Computed properties of HgZn4Se3Te2 (R3m)

The starting structure is that of ZnSe (F-43m), with 2/5 of the Se replaced by Te and 1/5 of the Zn replaced by Hg in one ordered arrangement.

The DFT code relaxed the cell in PBEsol, with the DFT code's soft PAW datasets, plane waves to 420 eV, Gaussian smearing of 0.02 eV. That geometry also served for the hybrid HSE06. A copy was also relaxed with the machine-learned potential PET-OMAD-S and r2SCAN.

Computing times, on virtual CPUs of a shared Intel Xeon (Granite Rapids) server
Method | k-points | One run
PBEsol | 7×7×7 | 3.1 min on 2 CPUs
r2SCAN | 7×7×7 | 2 min on 2 CPUs
HSE06 | 4×4×4 | 3.1 min on 6 CPUs
PET-OMAD-S | n/a | under 1 s on 1 CPU
One run is the wall time to compute the 10-atom cell from scratch, at fixed geometry with those k-points, plus any analysis of its bands, orbitals and charges, which differs between methods.

Spin-orbit coupling is left out of the properties listed below, though the crystal holds Hg and Te.

data_HgZn4Se3Te2
_symmetry_space_group_name_H-M 'R3m'
_symmetry_Int_Tables_number 160
_cell_length_a 4.158
_cell_length_b 4.158
_cell_length_c 51.456
_cell_angle_alpha 90
_cell_angle_beta 90
_cell_angle_gamma 120
loop_
_atom_site_label
_atom_site_fract_x
_atom_site_fract_y
_atom_site_fract_z
Zn1 0 0 0.0027
Zn2 0 0 0.3976
Zn3 0 0 0.7923
Zn4 0 0 0.6079
Se1 0 0 0.3502
Se2 0 0 0.7451
Se3 0 0 0.9552
Te1 0 0 0.1443
Te2 0 0 0.5569
Hg1 0 0 0.1976

Hg has 4 Te at 2.74 to 2.75 Å.

Property | Method and value
Band gap (eV) | PBEsol gives 0.00, HSE06 gives 0.41, r2SCAN gives 0.00
Formation energy (eV/atom) | PBEsol gives −0.453, PET-OMAD-S gives −0.457, r2SCAN gives −0.597
Volume per atom (Å³) | PBEsol gives 25.68, PET-OMAD-S gives 25.68, r2SCAN gives 26.21
Bulk modulus (GPa) | PET-OMAD-S gives 53

It has no band gap in PBEsol.

At 0 K, PET-OMAD-S finds no imaginary vibration at the zone centre.